Cubic MnCu3Te4 from first principles

The starting structure is a calculated one, made by putting other elements into a structure from the Materials Project or the Crystallography Open Database and relaxing it with the learned potential PET-OMat.

Method
PBEsol: plane-wave DFT (VASP), gave the structure
HSE06: hybrid DFT (VASP), at the PBEsol geometry

Computing times, on virtual CPUs of a shared Intel Xeon server
Method | k-points | One run
PBEsol (VASP) | 6×6×6 | not given
r2SCAN (GPAW) | 6×6×6 | 85 s on 8 CPUs
HSE06 (VASP) | 6×6×6 | not given
PBEsol+DMFT (w2dynamics) | 6×6×6 | not given
One run is the wall time to compute the 8-atom cell from scratch, at fixed geometry with those k-points, plus any analysis of its bands, orbitals and charges, which differs between methods. HSE06 (VASP) takes its exact exchange from every second k-point along each axis. DMFT's k-points and times are for primitive cells, which can have fewer atoms, and one run covers its bands and all the iterations of its loop.

The formation energy's elemental references include antiferromagnetic fcc Mn. The orbital moments come from the runs for the magnetic anisotropy, which add spin-orbit coupling to each method's collinear density on a finer k-mesh than the one listed (in the first method, 8×8×8), with the spins along a cube axis. The element is Mn. Such a moment is a mean over its atoms, is positive along an atom's spin, and counts only what lies near the atom, in a way that differs between programs. In tests, PBEsol's were about right for Ni, but 25 to 40% below the measured ones for Fe and Co. HSE06 tends to make a metal's bands too wide and its moments too large, so a GGA is often nearer to measurement. Bulk MnCu3Te4 was computed with parallel spins. At its relaxed geometry under PBEsol, one antiparallel start ends about 85 meV per magnetic atom higher, and no other order was tried.

Structure
data_MnCu3Te4
_symmetry_space_group_name_H-M 'P-43m'
_symmetry_Int_Tables_number 215
_cell_length_a 5.742
_cell_length_b 5.742
_cell_length_c 5.742
_cell_angle_alpha 90
_cell_angle_beta 90
_cell_angle_gamma 90
loop_
_atom_site_label
_atom_site_fract_x
_atom_site_fract_y
_atom_site_fract_z
Mn1 0.5 0.5 0.5
Cu1 0 0.5 0.5
Te1 0.2396 0.2396 0.2396

Properties
Property | Method and value
Formation energy (eV/atom) | PBEsol gives −0.070
Spin moment per atom (μB) | PBEsol gives 0.27, HSE06 gives 0.32
Volume per atom (Å³) | PBEsol gives 23.66
Orbital moment of the most magnetic element (μB) | PBEsol gives 0.088

It has no band gap in PBEsol, and the states at the Fermi level are mainly Te p, Mn d and Cu d. It has none in HSE06 either. The machine-learned potential MACE-MPA-0 disagrees on the volume per atom, giving 26.57 Å³. Dynamical mean-field theory (PBEsol+DMFT in w2dynamics; U = 6 eV and J = 0.76 eV on Mn d; a static U of 2 eV on Te p) describes the paramagnet at 600 K. Such results depend on U and J, and some true Mott insulators stay metals. The paramagnet is a bad metal, in which d electrons of Mn scatter too strongly to form quasiparticles, so it has no mass enhancement. It has unscreened d moments of up to 3.2 μB.

Stability
At 0 K, the machine-learned potential MACE-MPA-0 finds no imaginary vibration in a supercell of 64 atoms.